Orthorhombic CdSbSnI from first principles

CdSbSnI was derived from CdSbSnBr (Pmn21; itself made from InS by substitution) by replacing Br by I.

The geometry is from PBEsol (420 eV cutoff) under symmetry constraints. Values from the machine-learned potential PET-OMAD-S follow a separate relaxation.

Computing times, on virtual CPUs of a shared Intel Xeon (Granite Rapids) server
Method | k-points | One run
PBEsol | 9×3×9 | 2.8 min on 1 CPU
PET-OMAD-S | n/a | under 1 s on 1 CPU
One run is the wall time to compute the 8-atom cell from scratch, at fixed geometry with those k-points, plus any analysis of its bands, orbitals and charges, which differs between methods.

A machine-learned potential finds that this structure, once disturbed, distorts and gains at least 15 meV per atom. The density of states is a broadened average over interpolated bands, and can be 20% or more from the value at the Fermi level itself. The formation energy's elemental references include the I2 molecule.

The crystal is orthorhombic (Pmmn). Its primitive cell in extended XYZ format, in Å:
8
Lattice="0 0 -4.1549 0 -13.3658 0 -4.2824 0 0" pbc="T T T"
I -3.212 -1.37 0
I -1.071 -11.996 -2.077
Cd -1.071 -7.955 0
Cd -3.212 -5.411 -2.077
Sn -3.212 -10.632 0
Sn -1.071 -2.734 -2.077
Sb -1.071 -5.022 0
Sb -3.212 -8.344 -2.077

Property | Method and value
Formation energy (eV/atom) | PBEsol gives −0.183, PET-OMAD-S gives −0.185
Volume per atom (Å³) | PBEsol gives 29.73, PET-OMAD-S gives 29.50
Density of states at E_F (states/eV per atom) | PBEsol gives 0.38

It has no band gap in PBEsol.

At 0 K, PET-OMAD-S finds a vibration that is very soft or unstable.